Relaxed structures: BiRuO3

In BiRuO3, every Ru atom was replaced by Al, Sc or Fe. Each began in the structure of BiRuO3, and the atoms and the lattice relaxed within its symmetry.

BiFeO3 (R3c), spin-polarized, not the ground state, relaxed in PBEsol (VASP) (doubtful):
{"group": "R3c", "cell": {"a": 5.449, "c": 13.337}, "sites": [["Bi", "6a", 0, 0, 0.4896], ["Fe", "6a", 0, 0, 0.2157], ["O", "18b", 0.1124, 0.3453, 0.2906]]}

BiAlO3 (R3c), held on the lattice of BiRuO3, relaxed in PBEsol (VASP):
{"group": "R3c", "cell": {"a": 5.735, "c": 12.409}, "sites": [["Al", "6a", 0, 0, 0.2199], ["Bi", "6a", 0, 0, 0.485], ["O", "18b", 0.1123, 0.348, 0.2907]]}
